Sc2AsN (Cm)

This crystal was derived from GaN (P63mc) by replacing 50% of the N by As in an ordered pattern, then replacing Ga by Sc.

Structure relaxed by PBEsol in the program VASP. Also run on that structure: revTPSS (VASP). Relaxed separately: the machine-learned potential PET-OMAD-S.

Computing times, on virtual CPUs of a shared server
Method | k-points | Work | Runs | Total CPU time
PBEsol (VASP) | 4×5×5 | 5 cells of 12 atoms, relaxed | 42 | 2.2 h
revTPSS (VASP) | 4×5×5 | 5 cells of 12 atoms, fixed geometry | 20 | 2.1 h
PET-OMAD-S | n/a | 5 cells of 12 atoms, relaxed, some with phonons and elastic constants | 130 | 1.2 min
This crystal was computed as one of a series. A total includes any relaxation, mostly from another method's geometry, and further runs for band edges, spin states, other properties or references, whose cells and meshes can differ.

The cell's proportions changed by 23% as it relaxed. In PBEsol, the valence edge lies off the points of symmetry and was only roughly located, which at times puts the hole mass 10% or more off.

The crystal is monoclinic (Cm). Its primitive cell in extended XYZ format, in Å:
12
Lattice="0 0.0009 -5.4109 5.9327 3.5347 0.0002 0 -7.0695 -0.0005" pbc="T T T"
As 1.995 1.116 -0.436
As 3.937 -2.419 -0.436
As 0 -4.601 -3.09
N 0 -2.242 -0.616
N 1.9 -1.227 -3.309
N 4.033 2.307 -3.309
Sc 2.323 0.935 -3.07
Sc 3.61 -2.6 -3.071
Sc 0 -1.976 -2.69
Sc 0 -4.294 -0.354
Sc 1.712 -1.334 -5.366
Sc 4.221 2.201 -5.366

Band gap (eV): PBEsol gives 0.97, revTPSS gives 1.05
Formation energy (eV/atom): PBEsol gives −1.376, PET-OMAD-S gives −1.383
Volume per atom (Å³): PBEsol gives 18.91, PET-OMAD-S gives 18.92
Bulk modulus (GPa): PET-OMAD-S gives 92
Harmonic-mean electron mass (m_e): revTPSS gives 1.352
Harmonic-mean hole mass (m_e): PBEsol gives 0.48, revTPSS gives 0.50

In PBEsol the gap is indirect; the valence edge is mainly As p and Sc d; the conduction edge is mainly Sc d. GLLB-SC in the program GPAW has no result, as it didn't converge within the allowed steps.

At 0 K, PET-OMAD-S finds it unstable, with imaginary vibration in a supercell of 48 atoms (down to 25i cm⁻¹).